Relaxed structures: NaSi2N3

In NaSi2N3, a fraction x of the Na atoms was replaced by Li. Every composition used one cell of 12 atoms with 2 of these sites, and the atoms and the lattice relaxed.

NaSi2N3 (Cmc21), relaxed in PBE (VASP):
{"group": "Cmc2_1", "cell": {"a": 9.525, "b": 5.535, "c": 4.913}, "sites": [["N", "4a", 0, 0.2265, 0.0309], ["N", "8b", 0.2194, 0.1254, 0.6408], ["Na", "4a", 0, 0.337, 0.5139], ["Si", "8b", 0.1706, 0.1535, 0.9883]]}

NaSi2N3 (Cmc21), relaxed in r2SCAN+D3(BJ) (VASP):
{"group": "Cmc2_1", "cell": {"a": 9.423, "b": 5.468, "c": 4.854}, "sites": [["N", "4a", 0, 0.2278, 0.0319], ["N", "8b", 0.2188, 0.1256, 0.6405], ["Na", "4a", 0, 0.3378, 0.5132], ["Si", "8b", 0.1706, 0.154, 0.9885]]}

NaSi2N3 (Cmc21), relaxed in optB88-vdW (SIESTA):
{"group": "Cmc2_1", "cell": {"a": 9.547, "b": 5.547, "c": 4.926}, "sites": [["N", "4a", 0, 0.2328, 0.036], ["N", "8b", 0.2173, 0.1265, 0.6386], ["Na", "4a", 0, 0.3369, 0.515], ["Si", "8b", 0.1701, 0.1542, 0.9874]]}

NaLiSi4N6 (Cm), relaxed in PBE (VASP):
{"group": "Cm", "cell": {"a": 5.448, "b": 9.421, "c": 4.864, "beta": 90.13}, "sites": [["Li", "2a", 0.3344, 0, 0.4917], ["N", "2a", 0.2344, 0, 0.0694], ["N", "2a", 0.2383, 0.5, 0.5341], ["N", "4b", 0.1389, 0.2033, 0.6334], ["N", "4b", 0.3753, 0.2845, 0.1362], ["Na", "2a", 0.1581, 0.5, 0.0157], ["Si", "4b", 0.1592, 0.1677, 0.9909], ["Si", "4b", 0.3439, 0.3311, 0.4871]]}

NaLiSi4N6 (Cm), relaxed in r2SCAN+D3(BJ) (VASP):
{"group": "Cm", "cell": {"a": 5.382, "b": 9.326, "c": 4.806, "beta": 90.06}, "sites": [["Li", "2a", 0.1666, 0.5, 0.5013], ["N", "2a", 0.2634, 0, 0.465], ["N", "2a", 0.264, 0.5, 0.9313], ["N", "4b", 0.1252, 0.2146, 0.8657], ["N", "4b", 0.3607, 0.2975, 0.3685], ["Na", "2a", 0.3407, 0, 0.9796], ["Si", "4b", 0.1568, 0.1689, 0.5139], ["Si", "4b", 0.34, 0.3324, 0.0104]]}

NaLiSi4N6 (Cm), relaxed in optB88-vdW (SIESTA):
{"group": "Cm", "cell": {"a": 5.457, "b": 9.438, "c": 4.882, "beta": 90.1}, "sites": [["Li", "2a", 0.3361, 0, 0.496], ["N", "2a", 0.2321, 0.5, 0.5376], ["N", "2a", 0.2393, 0, 0.0742], ["N", "4b", 0.1401, 0.2011, 0.6313], ["N", "4b", 0.3738, 0.2866, 0.134], ["Na", "2a", 0.1591, 0.5, 0.0156], ["Si", "4b", 0.1599, 0.1671, 0.9898], ["Si", "4b", 0.3429, 0.3316, 0.4862]]}

LiSi2N3 (Cmc21), relaxed in PBEsol (Quantum ESPRESSO):
{"group": "Cmc2_1", "cell": {"a": 9.223, "b": 5.288, "c": 4.778}, "sites": [["Li", "4a", 0, 0.3405, 0.4989], ["N", "4a", 0, 0.2763, 0.9298], ["N", "8b", 0.1974, 0.1402, 0.3733], ["Si", "8b", 0.1656, 0.1637, 0.0108]]}

LiSi2N3 (Cmc21), relaxed in r2SCAN+D3(BJ) (VASP):
{"group": "Cmc2_1", "cell": {"a": 9.168, "b": 5.251, "c": 4.759}, "sites": [["Li", "4a", 0, 0.3369, 0.5014], ["N", "4a", 0, 0.2777, 0.9296], ["N", "8b", 0.1969, 0.1401, 0.3726], ["Si", "8b", 0.1655, 0.1645, 0.0104]]}

LiSi2N3 (Cmc21), relaxed in optB88-vdW (SIESTA):
{"group": "Cmc2_1", "cell": {"a": 9.286, "b": 5.337, "c": 4.832}, "sites": [["Li", "4a", 0, 0.3411, 0.498], ["N", "4a", 0, 0.2789, 0.9277], ["N", "8b", 0.1961, 0.1412, 0.3743], ["Si", "8b", 0.1653, 0.1638, 0.0114]]}
